Cubic Rh4InSe8 from first principles

The starting structure is a calculated one from the Alexandria database (agm006047878).

We optimised the atoms and lattice with plane-wave r2SCAN in our DFT code, keeping the symmetry. For comparison we relaxed it with PBEsol (our DFT code), r2SCAN+SOC (our DFT code) and the machine-learned potential PET-OMAD-S.

Computing times, on virtual CPUs of a shared AMD EPYC server
Method | k-points | One run
r2SCAN (our DFT code) | 5×5×5 | 85 s on 1 CPU
r2SCAN (VASP) | 5×5×5 | not given
PBEsol (our DFT code) | 5×5×5 | 81 s on 1 CPU
OFR2 (VASP) | 5×5×5 | not given
r2SCAN+SOC (our DFT code) | 5×5×5 | 1.8 min on 2 CPUs
HSE06 (our DFT code) | 5×5×5 | 92 s on 8 CPUs
HSE03 (our DFT code) | 5×5×5 | 84 s on 8 CPUs
PET-OMAD-S | n/a | under 1 s on 1 CPU
PBEsol+DMFT (w2dynamics) | 6×6×6 | not given
One run is the wall time to compute the 13-atom cell from scratch, at fixed geometry with those k-points, plus any analysis of its bands, orbitals and charges, which differs between methods. DMFT's k-points and times are for primitive cells, which can have fewer atoms, and one run covers its bands and all the iterations of its loop.

The density of states is a broadened average over interpolated bands, and can be 20% or more from the value at the Fermi level itself.

The crystal is cubic (F-43m). Its primitive cell in POSCAR format:
Rh4InSe8
1.0
0 5.3014 5.3014
5.3014 0 5.3014
5.3014 5.3014 0
Se Rh In
8 4 1
Direct
0.8588 0.4237 0.8588
0.8588 0.8588 0.4237
0.8588 0.8588 0.8588
0.4237 0.8588 0.8588
0.3891 0.8328 0.3891
0.3891 0.3891 0.8328
0.3891 0.3891 0.3891
0.8328 0.3891 0.3891
0.6206 0.1382 0.6206
0.6206 0.6206 0.1382
0.6206 0.6206 0.6206
0.1382 0.6206 0.6206
0 0 0

At 0 K, PBEsol finds no imaginary vibration at the zone centre.

Property | r2SCAN | PBEsol | r2SCAN+SOC | PET-OMAD-S
Formation energy (eV/atom) | −0.526 | −0.422 | −0.528 | −0.433
Bulk modulus (GPa) | n/a | 61 | n/a | 60
Density of states within 0.4 eV of E_F (states/eV per atom) | 0.55 | 0.54 | 0.49 | n/a
Shear modulus (GPa) | n/a | 11 | n/a | 20